Cubic Ni5ZnO8 from first principles

The starting structure is that of Fe5ZnO8 (F-43m), with Fe replaced by Ni.

Method
VASP relaxed the atoms and the lattice in PBE+U, with PBE PAW potentials (O, Ni_pv, Zn), a 520 eV cutoff, Gaussian smearing of 0.05 eV, U = 6.2 eV on Ni d and 5×5×5 k-points along the computed cell's own vectors. r2SCAN was run once at that geometry, with no U, from the same starting spins. The spins are collinear and spin–orbit coupling is left out, so no moment has an orbital part. An atom's moment is the part within a sphere round it, so the atoms' moments needn't add up to the cell's. In a test, such moments on V to Ni lay typically 0.2 to 0.4 μB from measured ordered moments. In a test, a search of spin orders like the one below ended with antiparallel spins for three in four known antiferromagnets, and with parallel ones for seven in eight ferromagnets.

Computing times, on virtual CPUs of a shared server
Method | k-points | Work | Runs | Total CPU time
PBE+U (VASP) | 5×5×5 | 1 cell of 14 atoms, relaxed | 18 | 6.6 h
r2SCAN (VASP) | 5×5×5 | 1 cell of 14 atoms, fixed geometry | 1 | 11 min
A total includes any relaxation, mostly from another method's geometry, and further runs for band edges, spin states, other properties or references, whose cells and meshes can differ.

In a metal, r2SCAN tends to overstate moments. The PBE+U formation energy is against the pure elements, each relaxed by the same method but with no U on Ni. It includes the fitted corrections of Wang et al. (2021) that the Materials Project uses: −0.687 eV for each O and −2.541 eV for each Ni. In a test on known compounds, such values lay typically 0.05 eV per atom from measured enthalpies, and over 0.18 in one case of ten. It doesn't show whether the crystal is stable against other compounds.

Structure
The crystal is cubic (F-43m). Its 14-atom cell in JSON:
{"lattice_angstrom": [[0.0, 4.1496, 4.1496], [4.1496, 0.0, 4.1496], [4.1496, 4.1496, 0.0]], "species": ["O", "O", "O", "O", "O", "O", "O", "O", "Ni", "Ni", "Ni", "Ni", "Ni", "Zn"], "fractional": [[0.3541, 0.882, 0.882], [0.882, 0.882, 0.882], [0.882, 0.3541, 0.882], [0.882, 0.882, 0.3541], [0.3641, 0.3641, 0.9077], [0.3641, 0.9077, 0.3641], [0.3641, 0.3641, 0.3641], [0.9077, 0.3641, 0.3641], [0.75, 0.75, 0.75], [0.1253, 0.1253, 0.6242], [0.1253, 0.1253, 0.1253], [0.1253, 0.6242, 0.1253], [0.6242, 0.1253, 0.1253], [0.5, 0.5, 0.5]]}

Spin moments in μB, in the same order of atoms:
PBE+U: −0.25 −0.25 −0.25 −0.25 −0.17 −0.17 −0.17 −0.17 −2.01 1.50 1.50 1.50 1.50 −0.01
r2SCAN: −0.18 −0.18 −0.18 −0.18 0.02 0.02 0.02 0.02 −1.76 1.11 1.11 1.11 1.11 0.02

Results
Net spin moment of the 14-atom cell: PBE+U gives 2.00 μB, r2SCAN gives 2.00 μB
Formation energy: PBE+U gives −1.130 eV/atom
Volume: PBE+U gives 10.21 Å³ per atom

In PBE+U the state given has antiparallel spins that don't cancel, and no gap or one of under 0.1 eV. Its spins started with sizes of 1 μB on Ni. The crystal was first relaxed from a start with parallel spins, and two other patterns of signs were then tried at that geometry. The lower lay 100 meV per atom of Ni below the first state, so it was relaxed in its turn and is the one given. The first had parallel spins, with a net moment of 8.00 μB for this cell. An order that wasn't tried may lie lower. The relaxation kept the symmetry of the atoms and their starting spins. Any distortions of under 0.02 Å were then averaged out.